Relaxed structures: TiGeSi

A uniaxial stress strained TiGeSi along [100]. Positive strain is tensile. Indices refer to the conventional cell of the ordered crystal (F222). The atoms and the rest of the lattice relaxed, so that the only stress is the imposed one.

TiGeSi (F222), -3% uniaxial strain along [100], relaxed in PBEsol (GPAW):
{"group": "F222", "cell": {"a": 4.735, "b": 8.378, "c": 8.703}, "sites": [["Ge", "8i", 0.25, 0.0855, 0.25], ["Si", "8f", 0, 0.1651, 0], ["Ti", "4b", 0, 0, 0.5], ["Ti", "4d", 0.25, 0.25, 0.75]]}

TiGeSi (F222), -1.5% uniaxial strain along [100], relaxed in PBEsol (GPAW):
{"group": "F222", "cell": {"a": 4.808, "b": 8.364, "c": 8.668}, "sites": [["Ge", "8i", 0.25, 0.0848, 0.25], ["Si", "8f", 0, 0.1659, 0], ["Ti", "4b", 0, 0, 0.5], ["Ti", "4d", 0.25, 0.25, 0.75]]}

TiGeSi (F222), +1.5% uniaxial strain along [100], relaxed in PBEsol (GPAW):
{"group": "F222", "cell": {"a": 4.955, "b": 8.351, "c": 8.598}, "sites": [["Ge", "8i", 0.25, 0.0833, 0.25], ["Si", "8f", 0, 0.1677, 0], ["Ti", "4b", 0, 0, 0.5], ["Ti", "4d", 0.25, 0.25, 0.75]]}

TiGeSi (F222), +3% uniaxial strain along [100], relaxed in PBEsol (GPAW):
{"group": "F222", "cell": {"a": 5.028, "b": 8.35, "c": 8.565}, "sites": [["Ge", "8i", 0.25, 0.0826, 0.25], ["Si", "8f", 0, 0.1685, 0], ["Ti", "4b", 0, 0, 0.5], ["Ti", "4d", 0.25, 0.25, 0.75]]}

TiGeSi (F222), +3% uniaxial strain along [100], other dimensions held, relaxed in PBEsol (GPAW):
{"group": "F222", "cell": {"a": 5.028, "b": 8.356, "c": 8.632}, "sites": [["Ge", "8i", 0.25, 0.0829, 0.25], ["Si", "8f", 0, 0.1681, 0], ["Ti", "4b", 0, 0, 0.5], ["Ti", "4d", 0.25, 0.25, 0.75]]}
